Relaxed structures from a DFT study of interstitial B in ZrO2 (Pca21)

They can include metastable forms and reference structures, such as a clean host or a free molecule. Learned potentials proposed many of the starting structures, and made any amorphous part.

A periodic cell (BO128Zr64, charge +2, atomic moments summing to 0.7 μB), relaxed in r2SCAN:
193
Lattice="0 10.1442 10.1948 0 10.1442 -10.1948 -10.5722 10.1442 0" pbc="T T T"
O -1.194 10.329 -8.917
O -3.849 15.035 -8.935
O -6.494 15.404 -8.923
O -9.127 20.123 -8.928
O -1.913 13.016 -8.382
O -7.22 18.058 -8.377
Zr -5.444 14.037 -7.658
Zr -0.154 8.947 -7.632
Zr -2.802 11.334 -7.643
Zr -8.093 16.375 -7.642
O -1.422 10.331 -6.37
O -4.065 15.029 -6.378
O -6.708 15.404 -6.369
O -9.345 20.113 -6.38
O -0.705 7.961 -5.813
O -3.356 12.334 -5.829
O -5.996 13.036 -5.822
O -0.715 13.02 -5.833
O -8.642 17.406 -5.821
O -3.365 17.415 -5.838
O -6.008 18.095 -5.805
O -8.639 22.494 -5.843
Zr -2.481 8.968 -5.099
Zr -5.118 11.343 -5.109
Zr -7.773 14.03 -5.107
Zr -2.48 14.026 -5.104
Zr -10.403 16.405 -5.099
Zr -5.122 16.4 -5.113
Zr -7.774 19.111 -5.093
Zr -10.407 21.472 -5.104
O -1.218 5.276 -3.815
O -3.871 9.966 -3.811
O -6.527 10.328 -3.823
O -1.223 10.343 -3.822
O -9.153 15.023 -3.802
O -3.874 15.026 -3.834
O -6.516 15.409 -3.83
O -1.229 15.398 -3.816
O -9.151 20.108 -3.824
O -3.866 20.1 -3.798
O -6.505 20.479 -3.807
O -9.147 25.176 -3.814
O -1.936 7.965 -3.267
O -4.578 12.348 -3.286
O -7.222 13.011 -3.286
O -1.932 13.029 -3.273
O -9.861 17.407 -3.261
O -4.579 17.4 -3.274
O -7.224 18.105 -3.261
O -1.939 18.094 -3.265
O -9.857 22.485 -3.283
O -7.216 23.182 -3.273
Zr -8.188 11.275 -2.792
Zr -0.168 3.91 -2.557
Zr -5.411 8.942 -2.573
Zr -0.159 8.982 -2.564
Zr -5.443 14.058 -2.621
Zr -8.096 16.42 -2.556
Zr -2.809 16.39 -2.561
Zr -2.792 6.262 -2.543
Zr -2.805 11.338 -2.545
Zr -0.154 14.03 -2.546
Zr -5.443 19.112 -2.547
Zr -8.084 21.48 -2.548
O -1.411 5.255 -1.268
O -1.413 10.346 -1.267
O -4.085 15.008 -1.28
O -6.685 15.401 -1.269
O -1.423 15.418 -1.27
O -9.347 20.102 -1.276
O -4.064 20.107 -1.261
O -6.705 20.485 -1.266
O -9.345 25.186 -1.27
O -4.051 9.945 -1.248
O -6.761 10.588 -1.234
O -9.342 15.016 -1.234
O -6.081 12.926 -0.794
O -0.609 2.871 -0.724
O -3.354 7.271 -0.728
O -5.996 8.049 -0.735
O -0.703 7.964 -0.735
O -8.37 12.302 -0.66
O -3.345 12.369 -0.732
O -0.697 13.043 -0.716
O -8.621 17.385 -0.701
O -3.337 17.401 -0.731
O -5.987 18.107 -0.715
O -0.693 18.119 -0.709
O -8.631 22.487 -0.724
O -3.32 22.484 -0.715
O -5.984 23.189 -0.72
O -8.633 27.564 -0.72
B -7.028 11.88 -0.642
Zr -2.464 3.887 0.004
Zr -5.119 6.274 -0.007
Zr -2.455 8.959 -0.002
Zr -10.434 11.291 0.021
Zr -2.466 14.054 -0.003
Zr -10.427 16.434 0.011
Zr -5.09 16.426 -0.016
Zr -7.761 19.118 -0.005
Zr -2.482 19.105 0.002
Zr -10.397 21.481 0.001
Zr -5.116 21.485 -0.005
Zr -7.759 24.186 -0.006
Zr -10.411 26.545 -0.006
Zr -7.77 8.908 0.06
Zr -7.796 14.269 0.088
Zr -4.937 11.28 0.17
O -1.2 5.249 1.284
O -6.466 10.25 1.342
O -1.194 10.336 1.29
O -3.869 15.03 1.28
O -9.151 15.096 1.325
O -1.218 15.419 1.279
O -6.51 15.455 1.281
O -9.13 20.118 1.263
O -3.844 20.112 1.284
O -6.488 20.487 1.274
O -9.15 25.174 1.278
O -3.79 9.93 1.356
O -4.575 7.256 1.814
O -1.91 7.931 1.801
O -9.82 12.368 1.776
O -1.923 13.035 1.82
O -7.194 13.065 1.808
O -9.852 17.432 1.826
O -4.565 17.415 1.815
O -1.931 18.107 1.833
O -9.856 22.48 1.847
O -4.569 22.485 1.826
O -7.223 23.183 1.832
O -9.854 27.558 1.819
O -4.529 12.346 1.9
O -7.221 18.133 1.852
Zr -2.797 6.252 2.539
Zr -0.156 8.962 2.541
Zr -0.16 14.04 2.538
Zr -2.797 16.407 2.55
Zr -5.428 19.121 2.535
Zr -8.08 21.475 2.54
Zr -0.157 3.881 2.563
Zr -5.425 8.934 2.599
Zr -8.06 11.343 2.553
Zr -2.752 11.351 2.608
Zr -5.448 14.058 2.573
Zr -8.09 16.463 2.6
O -1.431 5.255 3.832
O -1.417 10.313 3.842
O -9.361 15.041 3.843
O -4.056 15.031 3.836
O -6.7 15.41 3.828
O -1.415 15.409 3.832
O -9.345 20.099 3.792
O -4.064 20.104 3.833
O -6.692 20.48 3.821
O -9.35 25.158 3.837
O -4.063 9.969 3.864
O -6.711 10.339 3.855
O -0.715 7.95 4.377
O -3.328 12.33 4.425
O -5.989 13.034 4.372
O -0.719 13.018 4.355
O -8.645 17.404 4.4
O -3.35 17.41 4.375
O -5.993 18.09 4.363
O -8.629 22.438 4.429
Zr -10.45 21.452 5.043
Zr -2.493 8.952 5.112
Zr -5.125 11.335 5.116
Zr -7.771 14.038 5.101
Zr -2.475 14.047 5.107
Zr -10.433 16.396 5.111
Zr -5.116 16.395 5.09
Zr -7.739 19.09 5.055
O -9.207 20.036 6.291
O -1.228 10.341 6.382
O -3.857 15.051 6.381
O -6.503 15.421 6.376
O -4.571 12.344 6.942
O -1.921 13.049 6.943
O -9.875 17.395 6.948
O -4.573 17.429 6.917
O -7.218 18.128 6.933
O -9.879 22.468 6.91
Zr -0.178 8.952 7.649
Zr -2.801 11.334 7.644
Zr -5.444 14.047 7.649
Zr -8.092 16.406 7.633
O -1.429 10.33 8.935
O -4.062 15.045 8.926
O -6.702 15.439 8.927
O -9.334 20.175 8.869

A periodic cell (BO128Zr64, charge +3), relaxed in r2SCAN:
193
Lattice="0 10.1442 10.1948 0 10.1442 -10.1948 -10.5722 10.1442 0" pbc="T T T"
O -3.865 15.06 -8.967
O -6.435 15.604 -8.954
O -1.225 10.35 -8.913
O -9.133 20.045 -8.909
O -1.946 13.04 -8.356
O -7.047 17.837 -8.2
B -6.093 16.692 -7.989
Zr -2.803 11.326 -7.652
Zr -0.202 9.019 -7.628
Zr -5.383 13.976 -7.639
Zr -8.448 16.373 -7.555
O -6.408 15.948 -6.735
O -1.433 10.344 -6.364
O -4.015 15.018 -6.369
O -9.35 20.104 -6.36
O -0.722 7.966 -5.814
O -3.398 12.359 -5.843
O -0.718 13.023 -5.817
O -6.046 13.176 -5.815
O -8.692 17.408 -5.773
O -3.325 17.424 -5.842
O -8.644 22.487 -5.837
O -5.909 18.262 -5.669
Zr -2.499 8.971 -5.097
Zr -5.132 11.356 -5.108
Zr -2.474 14.032 -5.096
Zr -5.054 16.47 -5.074
Zr -7.753 19.125 -5.078
Zr -10.409 21.477 -5.09
Zr -10.475 16.43 -5.023
Zr -7.869 13.9 -4.934
O -6.535 15.388 -3.971
O -1.239 5.248 -3.798
O -3.892 9.976 -3.827
O -1.235 10.341 -3.817
O -6.517 10.357 -3.817
O -9.182 15.048 -3.777
O -3.853 15.06 -3.82
O -1.212 15.401 -3.822
O -9.154 20.099 -3.811
O -3.856 20.106 -3.811
O -6.526 20.505 -3.816
O -9.144 25.171 -3.823
O -1.941 7.957 -3.281
O -4.587 12.36 -3.292
O -1.943 13.031 -3.263
O -7.238 18.113 -3.256
O -1.927 18.1 -3.279
O -9.861 22.474 -3.271
O -7.223 23.174 -3.276
O -7.23 13.018 -3.222
O -9.898 17.407 -3.231
O -4.57 17.405 -3.229
Zr -2.778 6.241 -2.586
Zr -5.449 8.966 -2.563
Zr -0.159 14.027 -2.561
Zr -5.429 14.071 -2.582
Zr -5.452 19.12 -2.56
Zr -8.092 21.469 -2.556
Zr -0.165 3.873 -2.532
Zr -0.173 8.987 -2.54
Zr -8.106 11.278 -2.543
Zr -2.817 11.335 -2.549
Zr -8.101 16.42 -2.546
Zr -2.786 16.405 -2.54
O -1.414 5.259 -1.263
O -4.074 9.952 -1.262
O -6.714 10.312 -1.264
O -1.427 10.343 -1.27
O -9.345 15.018 -1.258
O -4.059 15.022 -1.28
O -6.696 15.406 -1.333
O -1.413 15.398 -1.274
O -9.355 20.12 -1.269
O -4.061 20.087 -1.273
O -6.704 20.487 -1.272
O -9.34 25.166 -1.279
O -0.703 2.861 -0.724
O -3.342 7.247 -0.709
O -5.997 7.941 -0.708
O -0.716 7.968 -0.708
O -8.641 12.309 -0.726
O -3.359 12.317 -0.706
O -5.984 13.023 -0.745
O -0.707 13.03 -0.716
O -8.636 17.404 -0.717
O -3.334 17.389 -0.703
O -5.99 18.11 -0.722
O -0.71 18.086 -0.732
O -8.632 22.494 -0.709
O -3.344 22.459 -0.706
O -5.993 23.194 -0.703
O -8.627 27.522 -0.685
Zr -5.055 6.21 -0.218
Zr -2.462 3.87 -0.005
Zr -7.77 8.949 -0.04
Zr -2.473 8.971 -0.009
Zr -10.4 11.31 -0.009
Zr -5.135 11.335 -0.001
Zr -7.758 14.03 -0.03
Zr -2.492 14.035 -0.014
Zr -10.406 16.396 -0.006
Zr -5.123 16.409 -0.009
Zr -7.765 19.108 -0.003
Zr -2.484 19.096 0.005
Zr -10.422 21.47 0.001
Zr -5.122 21.458 -0.031
Zr -7.78 24.156 -0.022
Zr -10.442 26.517 -0.046
O -6.51 15.397 1.247
O -1.202 5.244 1.284
O -3.882 9.907 1.31
O -6.535 10.243 1.287
O -1.233 10.32 1.276
O -9.138 15.015 1.278
O -3.871 15.017 1.272
O -1.239 15.415 1.28
O -9.152 20.103 1.271
O -3.869 20.109 1.275
O -6.512 20.51 1.279
O -9.215 25.142 1.281
O -2.013 7.937 1.832
O -9.874 12.306 1.818
O -4.593 12.293 1.838
O -7.208 13.002 1.795
O -1.942 13.026 1.819
O -9.882 17.398 1.828
O -4.583 17.407 1.826
O -7.224 18.117 1.831
O -1.941 18.119 1.844
O -9.859 22.47 1.834
O -4.581 22.475 1.82
O -7.214 23.284 1.849
O -9.898 27.594 1.804
O -4.79 7.124 1.992
Zr -0.141 3.877 2.547
Zr -0.167 8.947 2.545
Zr -8.113 11.34 2.536
Zr -2.798 11.33 2.549
Zr -5.447 14.038 2.531
Zr -0.214 13.992 2.545
Zr -8.09 16.403 2.534
Zr -2.816 16.403 2.544
Zr -5.447 19.115 2.544
Zr -8.09 21.476 2.519
Zr -2.748 6.196 2.558
Zr -5.41 9.125 2.647
O -1.4 5.262 3.826
O -1.419 10.33 3.826
O -6.697 10.375 3.815
O -9.348 15.033 3.824
O -4.071 15.039 3.809
O -6.706 15.41 3.802
O -1.421 15.408 3.838
O -9.344 20.092 3.8
O -4.073 20.122 3.829
O -6.701 20.522 3.826
O -4.036 10.014 3.858
O -9.343 25.134 3.889
O -0.695 7.963 4.377
O -3.351 12.352 4.367
O -0.708 13.013 4.365
O -5.987 13.052 4.386
O -8.626 17.405 4.38
O -3.357 17.411 4.387
O -5.989 18.126 4.386
O -8.63 22.432 4.37
Zr -2.463 8.97 5.107
Zr -5.119 11.374 5.132
Zr -7.773 14.046 5.077
Zr -2.488 14.031 5.09
Zr -10.396 16.403 5.098
Zr -5.129 16.404 5.08
Zr -7.762 19.113 5.081
Zr -10.42 21.445 5.078
O -3.87 15.032 6.342
O -1.212 10.332 6.38
O -6.516 15.415 6.357
O -9.165 20.088 6.368
O -4.568 12.328 6.94
O -1.928 13.019 6.926
O -9.859 17.39 6.942
O -7.228 18.119 6.936
O -9.821 22.506 6.875
O -4.588 17.383 6.971
Zr -0.167 8.943 7.638
Zr -5.467 14.021 7.6
Zr -8.09 16.403 7.628
Zr -2.786 11.319 7.656
O -4.019 14.977 8.848
O -1.405 10.319 8.928
O -6.685 15.391 8.901
O -9.325 20.063 8.925

A periodic cell (BO128Zr64, charge +3), relaxed in r2SCAN:
193
Lattice="0 10.1442 10.1948 0 10.1442 -10.1948 -10.5722 10.1442 0" pbc="T T T"
O -6.511 15.393 -8.974
O -1.228 10.341 -8.908
O -3.859 15.047 -8.921
O -9.154 20.098 -8.903
O -1.953 13.037 -8.332
O -7.198 18.116 -8.338
Zr -0.164 8.981 -7.656
Zr -5.382 14.061 -7.72
Zr -8.119 16.43 -7.735
Zr -2.81 11.319 -7.637
O -6.551 15.591 -6.509
O -1.426 10.319 -6.361
O -4.021 15.024 -6.38
O -9.348 20.083 -6.358
O -0.697 7.934 -5.823
O -3.375 12.333 -5.808
O -0.71 13.027 -5.807
O -6 13.088 -5.83
O -8.606 17.352 -5.795
O -3.316 17.421 -5.835
O -5.948 18.16 -5.762
O -8.639 22.477 -5.818
Zr -7.544 14.294 -5.345
Zr -10.431 16.41 -5.151
Zr -2.489 8.965 -5.093
Zr -5.118 11.332 -5.096
Zr -2.472 14.04 -5.108
Zr -5.038 16.461 -5.118
Zr -7.758 19.101 -5.105
Zr -10.405 21.464 -5.093
O -6.54 15.392 -3.889
O -1.251 5.29 -3.82
O -3.867 9.979 -3.824
O -6.503 10.347 -3.777
O -1.211 10.319 -3.813
B -8.843 13.134 -3.801
O -9.176 14.627 -3.826
O -3.867 15.036 -3.821
O -1.218 15.405 -3.821
O -9.152 20.059 -3.81
O -3.866 20.098 -3.818
O -6.516 20.468 -3.816
O -9.149 25.177 -3.83
O -1.929 7.958 -3.276
O -4.657 12.35 -3.267
O -1.955 13.026 -3.268
O -9.864 17.261 -3.288
O -4.571 17.4 -3.269
O -1.937 18.102 -3.279
O -9.863 22.458 -3.259
O -7.226 23.17 -3.265
O -7.495 13.029 -3.219
O -7.234 18.082 -3.242
Zr -2.84 6.274 -2.564
Zr -0.157 8.931 -2.563
Zr -0.162 14.023 -2.566
Zr -5.449 19.104 -2.56
Zr -5.425 8.941 -2.54
Zr -2.801 11.33 -2.544
Zr -5.435 14.056 -2.531
Zr -8.093 16.407 -2.518
Zr -2.795 16.397 -2.55
Zr -8.092 21.461 -2.55
Zr -0.335 3.984 -2.443
Zr -8.042 11.128 -2.415
O -4.064 9.963 -1.266
O -1.413 10.32 -1.281
O -9.385 15.033 -1.27
O -4.085 15.017 -1.285
O -6.718 15.381 -1.296
O -1.427 15.388 -1.275
O -9.357 20.086 -1.273
O -4.061 20.086 -1.276
O -6.7 20.468 -1.273
O -9.352 25.155 -1.291
O -1.476 5.27 -1.238
O -6.686 10.266 -1.21
O -6.014 12.992 -0.779
O -0.74 2.885 -0.688
O -3.357 7.282 -0.744
O -6.001 7.93 -0.73
O -0.697 7.94 -0.741
O -8.622 12.273 -0.661
O -3.347 12.335 -0.73
O -0.692 13.021 -0.716
O -8.624 17.394 -0.745
O -3.343 17.389 -0.715
O -5.989 18.092 -0.727
O -0.712 18.09 -0.729
O -8.616 22.442 -0.674
O -3.358 22.467 -0.727
O -5.997 23.172 -0.691
O -8.625 27.513 -0.689
Zr -2.512 3.863 0.037
Zr -5.121 6.261 -0.016
Zr -2.467 8.961 -0.005
Zr -10.411 11.324 0.021
Zr -5.105 11.329 0.017
Zr -7.776 14.008 0.002
Zr -2.473 14.026 -0.003
Zr -10.411 16.409 0.029
Zr -5.121 16.403 0.002
Zr -7.755 19.092 -0.027
Zr -2.482 19.1 0
Zr -10.407 21.465 -0.005
Zr -5.113 21.465 -0.025
Zr -7.773 24.181 -0.019
Zr -10.422 26.523 -0.028
Zr -7.766 8.907 0.055
O -9.169 25.168 1.245
O -1.213 5.253 1.286
O -3.837 9.965 1.284
O -6.484 10.33 1.298
O -1.194 10.333 1.285
O -9.138 15.031 1.279
O -3.854 15.034 1.267
O -6.502 15.397 1.26
O -1.218 15.409 1.273
O -9.133 20.078 1.266
O -3.872 20.098 1.28
O -6.516 20.497 1.276
O -4.559 7.271 1.827
O -1.895 7.96 1.821
O -9.874 12.331 1.839
O -4.556 12.348 1.813
O -7.208 13.024 1.817
O -1.906 13.026 1.81
O -9.847 17.419 1.815
O -4.575 17.406 1.83
O -7.208 18.111 1.816
O -1.929 18.105 1.828
O -4.573 22.485 1.803
O -9.858 27.564 1.815
O -9.82 22.459 1.9
O -7.246 23.227 1.947
Zr -8.037 21.418 2.45
Zr -2.773 6.261 2.532
Zr -2.797 11.342 2.544
Zr -5.443 14.04 2.541
Zr -0.161 14.025 2.524
Zr -8.078 16.406 2.54
Zr -2.796 16.403 2.536
Zr -0.15 3.889 2.564
Zr -5.413 8.976 2.563
Zr -0.143 8.969 2.556
Zr -8.084 11.329 2.551
Zr -5.441 19.095 2.55
O -1.399 5.283 3.833
O -4.05 9.976 3.83
O -6.708 10.344 3.834
O -1.42 10.341 3.831
O -4.052 15.032 3.817
O -9.338 15.052 3.826
O -6.7 15.42 3.818
O -1.394 15.395 3.817
O -4.077 20.106 3.834
O -9.326 20.269 3.823
O -6.724 20.545 3.849
O -9.272 25.179 3.779
O -8.649 17.467 4.346
O -0.677 8.002 4.391
O -3.35 12.341 4.375
O -5.989 13.038 4.371
O -0.712 13.019 4.362
O -3.345 17.407 4.37
O -5.996 18.131 4.385
O -8.736 22.715 5.009
Zr -2.481 8.977 5.098
Zr -5.132 11.336 5.1
Zr -7.765 14.033 5.093
Zr -2.492 14.041 5.084
Zr -10.405 16.408 5.095
Zr -5.128 16.397 5.073
Zr -7.764 19.124 5.113
Zr -10.503 21.443 5.09
O -1.226 10.35 6.388
O -3.878 15.024 6.368
O -6.507 15.413 6.364
O -9.177 20.112 6.4
O -4.582 12.324 6.938
O -1.925 13.016 6.916
O -9.862 17.398 6.936
O -4.58 17.41 6.903
O -7.232 18.124 6.934
O -9.848 22.523 7.074
Zr -5.457 14.035 7.642
Zr -8.084 16.393 7.637
Zr -0.178 8.932 7.65
Zr -2.822 11.315 7.652
O -1.416 10.331 8.93
O -4.08 15.03 8.924
O -6.718 15.389 8.899
O -9.342 20.056 8.949

A periodic cell (BO64Zr32, charge +3), relaxed in r2SCAN:
97
Lattice="10.5722 0 0 5.2861 -10.1442 0 5.2861 0 -10.1948" pbc="T T T"
Zr 16.057 -8.97 -10.171
Zr 18.673 -6.263 -10.17
Zr 8.099 -1.198 -10.163
Zr 13.527 -6.185 -10.072
Zr 10.662 -3.755 -10.03
O 19.922 -9.961 -8.953
O 12.011 -5.206 -8.991
O 14.624 -9.942 -8.905
O 17.293 -5.26 -8.912
O 9.353 -4.916 -8.881
O 14.687 -4.868 -8.875
O 6.702 -0.166 -8.946
O 12.004 -0.2 -8.92
O 11.309 -7.925 -8.454
O 6.022 -2.861 -8.373
O 8.696 -2.227 -8.413
O 13.922 -2.19 -8.373
O 16.572 -7.988 -8.311
O 8.639 -7.27 -8.336
O 13.943 -7.247 -8.31
O 11.29 -2.853 -8.311
Zr 13.036 -8.964 -7.661
Zr 5.132 -1.173 -7.668
Zr 18.353 -8.976 -7.643
Zr 10.411 -6.283 -7.635
Zr 15.734 -6.273 -7.618
Zr 7.768 -3.889 -7.65
Zr 13.076 -3.884 -7.635
Zr 10.408 -1.133 -7.635
O 9.164 -9.953 -6.386
O 14.456 -9.926 -6.365
O 6.532 -5.263 -6.386
O 11.784 -5.254 -6.397
O 9.144 -4.871 -6.355
O 14.445 -4.89 -6.376
O 6.527 -0.185 -6.39
O 11.803 -0.184 -6.38
O 12.479 -7.935 -5.852
O 9.828 -7.255 -5.769
O 7.206 -2.871 -5.831
O 12.501 -2.911 -5.792
O 4.563 -2.177 -5.829
O 9.858 -2.171 -5.815
O 7.211 -7.974 -5.728
O 15.169 -7.229 -5.734
Zr 10.75 -8.956 -5.123
Zr 15.992 -8.986 -5.149
Zr 8.042 -6.214 -5.132
Zr 13.333 -6.224 -5.14
Zr 5.447 -3.881 -5.133
Zr 10.704 -3.903 -5.1
Zr 8.089 -1.184 -5.113
Zr 13.381 -1.213 -5.147
O 9.366 -9.959 -3.853
O 6.64 -5.219 -3.891
O 14.528 -4.783 -3.856
O 11.921 -0.2 -3.867
O 14.637 -9.912 -3.807
O 11.961 -5.269 -3.826
O 9.32 -4.965 -3.803
O 6.711 -0.185 -3.828
O 13.902 -7.25 -3.282
O 5.984 -2.911 -3.264
O 11.249 -2.901 -3.26
O 8.627 -2.2 -3.284
O 11.209 -7.968 -3.24
O 3.308 -2.088 -3.218
O 6.148 -7.798 -2.939
O 8.4 -7.197 -2.929
Zr 7.854 -9.299 -2.581
Zr 4.89 -6.142 -2.586
Zr 7.78 -3.908 -2.584
Zr 13.015 -3.837 -2.571
Zr 5.174 -1.21 -2.563
Zr 10.371 -1.192 -2.561
Zr 13.03 -8.98 -2.537
Zr 10.458 -6.235 -2.481
B 7.178 -7.078 -2.097
O 6.816 -5.755 -1.546
O 14.432 -9.966 -1.276
O 11.853 -5.258 -1.273
O 3.932 -4.833 -1.262
O 1.246 -0.201 -1.292
O 6.539 -0.222 -1.272
O 9.202 -9.985 -1.25
O 9.226 -4.836 -1.236
O 7.338 -7.929 -0.877
O 12.527 -7.972 -0.705
O 4.568 -7.239 -0.717
O 7.179 -3.044 -0.728
O 1.949 -2.88 -0.716
O 9.85 -2.18 -0.722
O 4.605 -2.149 -0.711
O 9.949 -7.219 -0.615
Zr 5.409 -8.964 -0.03
Zr 10.771 -3.871 -0.001
Zr 8.089 -1.231 -0.013

A periodic cell (BO64Zr32, charge +1), relaxed in r2SCAN:
97
Lattice="10.5722 0 0 5.2861 -10.1442 0 5.2861 0 -10.1948" pbc="T T T"
Zr 18.66 -6.253 -10.192
Zr 15.985 -3.924 -10.185
O 14.671 -10.015 -8.963
O 11.976 -5.212 -8.976
O 6.641 -0.324 -8.99
O 19.921 -9.955 -8.923
O 17.268 -5.286 -8.914
O 14.605 -4.991 -8.918
O 9.315 -4.819 -8.94
O 12.012 -0.172 -8.938
O 16.491 -7.958 -8.384
O 8.658 -7.271 -8.405
O 11.261 -2.871 -8.432
O 13.897 -2.215 -8.401
O 5.935 -2.952 -8.333
O 8.587 -2.128 -8.333
O 11.365 -8.012 -8.237
O 13.667 -7.331 -8.223
Zr 13.113 -9.37 -7.713
Zr 18.333 -8.94 -7.669
Zr 7.75 -3.884 -7.664
Zr 5.068 -1.234 -7.676
Zr 15.698 -6.259 -7.613
Zr 10.406 -6.164 -7.576
Zr 12.998 -3.88 -7.64
Zr 10.469 -1.216 -7.647
B 12.402 -7.228 -7.444
O 9.146 -9.938 -6.389
O 6.464 -5.26 -6.382
O 9.081 -4.884 -6.353
O 14.398 -4.85 -6.38
O 6.513 -0.272 -6.396
O 11.783 -0.142 -6.382
O 14.463 -10.008 -6.348
O 11.694 -5.004 -6.262
O 12.557 -7.964 -6.112
O 12.474 -2.765 -5.862
O 7.213 -7.929 -5.846
O 9.895 -7.251 -5.786
O 15.133 -7.23 -5.803
O 7.217 -2.912 -5.801
O 4.562 -2.172 -5.82
O 9.845 -2.183 -5.848
Zr 10.704 -8.993 -5.133
Zr 16.01 -8.933 -5.098
Zr 8.074 -6.256 -5.088
Zr 13.313 -6.18 -5.144
Zr 5.428 -3.874 -5.12
Zr 8.087 -1.237 -5.071
Zr 13.362 -1.153 -5.104
Zr 10.671 -3.807 -5.014
O 14.595 -4.878 -3.854
O 6.714 -0.165 -3.853
O 14.637 -9.961 -3.819
O 9.368 -9.933 -3.837
O 6.678 -5.266 -3.84
O 11.983 -5.247 -3.785
O 9.337 -4.902 -3.797
O 11.994 -0.167 -3.825
O 11.303 -7.932 -3.372
O 13.906 -7.277 -3.357
O 5.994 -7.954 -3.273
O 5.993 -2.877 -3.299
O 3.338 -2.174 -3.265
O 8.662 -2.222 -3.293
O 8.627 -7.259 -3.248
O 11.299 -2.855 -3.234
Zr 13.057 -8.95 -2.576
Zr 5.082 -6.268 -2.599
Zr 10.416 -6.271 -2.553
Zr 7.744 -3.905 -2.571
Zr 5.12 -1.186 -2.576
Zr 7.762 -8.955 -2.544
Zr 13.049 -3.888 -2.542
Zr 10.409 -1.163 -2.542
O 9.151 -9.963 -1.293
O 14.431 -9.956 -1.276
O 6.502 -5.299 -1.309
O 11.768 -5.271 -1.26
O 3.859 -4.915 -1.299
O 9.133 -4.878 -1.274
O 1.215 -0.185 -1.288
O 6.508 -0.195 -1.302
O 12.476 -7.939 -0.769
O 4.56 -7.292 -0.761
O 7.206 -2.888 -0.768
O 4.567 -2.213 -0.762
O 7.198 -7.982 -0.68
O 9.821 -7.274 -0.7
O 1.924 -2.929 -0.692
O 9.865 -2.192 -0.714
Zr 8.047 -6.231 -0.06
Zr 2.82 -1.248 -0.068
Zr 5.428 -8.979 -0.025
Zr 10.746 -8.969 -0.04
Zr 5.436 -3.919 -0.042
Zr 8.078 -1.2 -0.029

A periodic cell (BO64Zr32, charge +3), relaxed in HSE06:
97
Lattice="10.5722 0 0 5.2861 -10.1442 0 5.2861 0 -10.1948" pbc="T T T"
Zr 8.087 -1.161 -10.192
O 14.616 -4.962 -8.996
O 14.66 -9.969 -8.875
O 19.939 -9.927 -8.921
O 12.035 -5.621 -8.855
O 17.282 -5.23 -8.913
O 9.322 -4.847 -8.916
O 11.997 -0.197 -8.918
O 6.697 -0.129 -8.918
B 12.357 -6.904 -8.451
O 16.5 -7.927 -8.396
O 8.619 -7.281 -8.377
O 13.665 -7.285 -8.387
O 11.295 -3.009 -8.412
O 5.982 -2.855 -8.395
O 8.64 -2.168 -8.382
O 13.914 -2.196 -8.393
O 11.369 -7.811 -8.261
Zr 5.08 -1.178 -7.658
Zr 18.295 -8.974 -7.632
Zr 15.732 -6.208 -7.628
Zr 7.709 -3.827 -7.649
Zr 13.074 -3.838 -7.59
Zr 10.441 -1.257 -7.639
Zr 13.113 -9.213 -7.521
Zr 10.116 -6.149 -7.499
O 9.131 -9.956 -6.375
O 6.423 -5.23 -6.359
O 11.714 -5.247 -6.386
O 14.383 -4.932 -6.392
O 6.5 -0.217 -6.373
O 11.768 -0.177 -6.367
O 14.451 -10.075 -6.324
O 9.005 -4.903 -6.34
O 15.099 -7.327 -5.921
O 12.504 -2.85 -5.873
O 9.849 -2.261 -5.865
O 4.538 -2.204 -5.872
O 12.508 -7.994 -5.84
O 7.183 -7.933 -5.844
O 9.785 -7.269 -5.768
O 7.187 -2.875 -5.821
Zr 10.745 -8.955 -5.092
Zr 16.024 -8.954 -5.08
Zr 13.377 -6.301 -5.092
Zr 5.412 -3.856 -5.08
Zr 10.744 -3.879 -5.072
Zr 13.377 -1.158 -5.088
Zr 8.015 -6.279 -5.003
Zr 8.095 -1.249 -5.036
O 9.376 -4.901 -3.862
O 14.662 -9.972 -3.806
O 9.359 -9.926 -3.813
O 6.696 -5.21 -3.802
O 12.034 -5.238 -3.832
O 14.651 -4.904 -3.828
O 6.717 -0.167 -3.825
O 12.017 -0.156 -3.81
O 6.035 -7.906 -3.314
O 11.314 -7.925 -3.324
O 13.964 -7.281 -3.303
O 11.32 -2.859 -3.305
O 6.017 -2.825 -3.299
O 3.389 -2.188 -3.311
O 8.681 -2.194 -3.276
O 8.628 -7.2 -3.167
Zr 13.064 -8.956 -2.557
Zr 10.49 -6.221 -2.618
Zr 13.077 -3.865 -2.559
Zr 7.748 -3.837 -2.578
Zr 10.442 -1.179 -2.552
Zr 5.125 -1.143 -2.566
Zr 7.772 -8.942 -2.529
Zr 5.123 -6.253 -2.542
O 9.236 -4.793 -1.38
O 14.453 -9.943 -1.276
O 6.543 -5.219 -1.264
O 11.819 -5.24 -1.282
O 3.875 -4.886 -1.279
O 6.518 -0.179 -1.278
O 1.22 -0.148 -1.277
O 9.152 -9.95 -1.249
O 9.891 -7.249 -0.761
O 4.563 -2.19 -0.751
O 7.191 -7.908 -0.707
O 12.5 -7.944 -0.743
O 4.569 -7.263 -0.727
O 7.209 -2.873 -0.734
O 1.936 -2.844 -0.748
O 9.873 -2.159 -0.724
Zr 8.242 -6.185 -0.3
Zr 5.411 -8.98 -0.07
Zr 5.398 -3.834 -0.061
Zr 10.761 -8.974 0
Zr 13.363 -6.246 -0.012
Zr 10.759 -3.859 -0.021
Zr 8.103 -1.182 -0.02
